Relaxed structures: MgCu2

One point defect at a time was put into MgCu2: Mg vacancy; Cu vacancy (site 1 of 2). The perfect cell has 36 atoms. Its lattice was held, and the atoms relaxed.

MgCu2 (P63/mmc), relaxed in r2SCAN:
{"group": "P6_3/mmc", "cell": {"a": 4.943, "c": 7.967}, "sites": [["Cu", "2a", 0, 0, 0], ["Cu", "6h", 0.1691, 0.3381, 0.75], ["Mg", "4f", "1/3", "2/3", 0.0616]]}

MgCu2 (P63/mmc), relaxed in PBEsol:
{"group": "P6_3/mmc", "cell": {"a": 4.928, "c": 7.935}, "sites": [["Cu", "2a", 0, 0, 0], ["Cu", "6h", 0.1691, 0.3381, 0.25], ["Mg", "4f", "1/3", "2/3", 0.5615]]}

MgCu2 (P63/mmc), relaxed in r2SCAN+rVV10:
{"group": "P6_3/mmc", "cell": {"a": 4.925, "c": 7.94}, "sites": [["Cu", "2a", 0, 0, 0], ["Cu", "6h", 0.1691, 0.3382, 0.25], ["Mg", "4f", "1/3", "2/3", 0.5617]]}

A neutral Mg vacancy in MgCu2 (P63/mmc), 36-atom cell, relaxed in r2SCAN:
{"group": "P31m", "cell": {"a": 8.561, "c": 7.967}, "sites": [["Cu", "3c", 0, 0.496, 0.7519], ["Cu", "3c", 0, 0.6635, 0.9999], ["Cu", "3c", 0, 0.6636, 0.5008], ["Cu", "3c", 0, 0.8359, 0.2555], ["Cu", "6d", 0.1673, 0.3374, 0.7478], ["Cu", "6d", 0.1693, 0.6675, 0.2488], ["Mg", "1a", 0, 0, 0.5854], ["Mg", "2b", "1/3", "2/3", 0.5596], ["Mg", "2b", "1/3", "2/3", 0.9413], ["Mg", "3c", 0, 0.3104, 0.0541], ["Mg", "3c", 0, 0.3315, 0.4361]]}

A neutral Mg vacancy in MgCu2 (P63/mmc), 36-atom cell, relaxed in PBEsol:
{"group": "P31m", "cell": {"a": 8.535, "c": 7.935}, "sites": [["Cu", "3c", 0, 0.496, 0.2483], ["Cu", "3c", 0, 0.6633, 0.0002], ["Cu", "3c", 0, 0.6635, 0.4994], ["Cu", "3c", 0, 0.8358, 0.7446], ["Cu", "6d", 0.1673, 0.3373, 0.2522], ["Cu", "6d", 0.1692, 0.6671, 0.751], ["Mg", "1a", 0, 0, 0.4125], ["Mg", "2b", "1/3", "2/3", 0.0583], ["Mg", "2b", "1/3", "2/3", 0.4401], ["Mg", "3c", 0, 0.3084, 0.9467], ["Mg", "3c", 0, 0.3312, 0.564]]}

A neutral Mg vacancy in MgCu2 (P63/mmc), 36-atom cell, relaxed in r2SCAN+rVV10:
{"group": "P31m", "cell": {"a": 8.531, "c": 7.94}, "sites": [["Cu", "3c", 0, 0.496, 0.248], ["Cu", "3c", 0, 0.6637, 0.0002], ["Cu", "3c", 0, 0.6637, 0.4993], ["Cu", "3c", 0, 0.8359, 0.7447], ["Cu", "6d", 0.1671, 0.3372, 0.2521], ["Cu", "6d", 0.1693, 0.6673, 0.7512], ["Mg", "1a", 0, 0, 0.4143], ["Mg", "2b", "1/3", "2/3", 0.0588], ["Mg", "2b", "1/3", "2/3", 0.4402], ["Mg", "3c", 0, 0.3105, 0.9458], ["Mg", "3c", 0, 0.3314, 0.564]]}

A neutral Cu vacancy (site 1 of 2) in MgCu2 (P63/mmc), 36-atom cell, relaxed in r2SCAN:
{"group": "P-31m", "cell": {"a": 8.561, "c": 7.967}, "sites": [["Cu", "1b", 0, 0, 0.5], ["Cu", "2c", "1/3", "2/3", 0], ["Cu", "2d", "1/3", "2/3", 0.5], ["Cu", "6k", 0, 0.1662, 0.2476], ["Cu", "12l", 0.1649, 0.4949, 0.2491], ["Mg", "6k", 0, 0.334, 0.9381], ["Mg", "6k", 0, 0.3345, 0.5628]]}

A neutral Cu vacancy (site 1 of 2) in MgCu2 (P63/mmc), 36-atom cell, relaxed in PBEsol:
{"group": "P-31m", "cell": {"a": 8.535, "c": 7.935}, "sites": [["Cu", "1b", 0, 0, 0.5], ["Cu", "2c", "1/3", "2/3", 0], ["Cu", "2d", "1/3", "2/3", 0.5], ["Cu", "6k", 0, 0.1661, 0.753], ["Cu", "12l", 0.1649, 0.4951, 0.7508], ["Mg", "6k", 0, 0.3337, 0.0617], ["Mg", "6k", 0, 0.3342, 0.4375]]}

A neutral Cu vacancy (site 1 of 2) in MgCu2 (P63/mmc), 36-atom cell, relaxed in r2SCAN+rVV10:
{"group": "P-31m", "cell": {"a": 8.531, "c": 7.94}, "sites": [["Cu", "1b", 0, 0, 0.5], ["Cu", "2c", "1/3", "2/3", 0], ["Cu", "2d", "1/3", "2/3", 0.5], ["Cu", "6k", 0, 0.1661, 0.7529], ["Cu", "12l", 0.1648, 0.4949, 0.7509], ["Mg", "6k", 0, 0.3339, 0.0619], ["Mg", "6k", 0, 0.3344, 0.4372]]}
